Orthorhombic ZrCuGaSe3 from first principles

The starting structure is a calculated one from the Alexandria database (agm002146487).

How was it computed?
The geometry is from r2SCAN (VASP, 500 eV cutoff) under symmetry constraints. Single-point runs followed with the hybrid HSE06 (VASP). Values from PBEsol (Quantum ESPRESSO) and the machine-learned potential PET-OMAD-S follow a separate relaxation.

Computing times, on virtual CPUs of a shared AMD EPYC server
Method | k-points | One run
r2SCAN (VASP) | 7×7×3 | not given
r2SCAN (GPAW) | 7×7×3 | 13 min on 8 CPUs
PBEsol (Quantum ESPRESSO) | 7×7×3 | not given
MS1 (VASP) | 7×7×3 | not given
HSE06 (VASP) | 4×4×2 | not given
HSE12s (VASP) | 4×4×2 | not given
PET-OMAD-S | n/a | under 1 s on 1 CPU
One run is the wall time to compute the 12-atom cell from scratch, at fixed geometry with those k-points, plus any analysis of its bands, orbitals and charges, which differs between methods.

Where are the atoms?
data_ZrCuGaSe3
_symmetry_space_group_name_H-M 'Cmcm'
_symmetry_Int_Tables_number 63
_cell_length_a 3.831
_cell_length_b 13.722
_cell_length_c 10.091
_cell_angle_alpha 90
_cell_angle_beta 90
_cell_angle_gamma 90
loop_
_atom_site_label
_atom_site_fract_x
_atom_site_fract_y
_atom_site_fract_z
Cu1 0 0.5326 0.25
Ga1 0 0.2452 0.25
Se1 0 0.0776 0.75
Se2 0 0.6342 0.0567
Zr1 0 0 0

Ga has 6 Se at 3.10 to 3.13 Å.

What is known of its stability?
At 0 K, PET-OMAD-S finds it unstable against strain.

What does the calculation predict?
Property | r2SCAN | HSE06 | PBEsol | PET-OMAD-S
Band gap (eV) | 0.60 | 0.95 | 0.07 | n/a
Formation energy (eV/atom) | −0.890 | n/a | −0.791 | −0.792
Volume per atom (Å³) | 22.10 | n/a | 20.57 | 20.77

In r2SCAN the gap is nearly direct; the valence edge is mainly Se p, Ga s and Cu d; the conduction edge is mainly Zr d.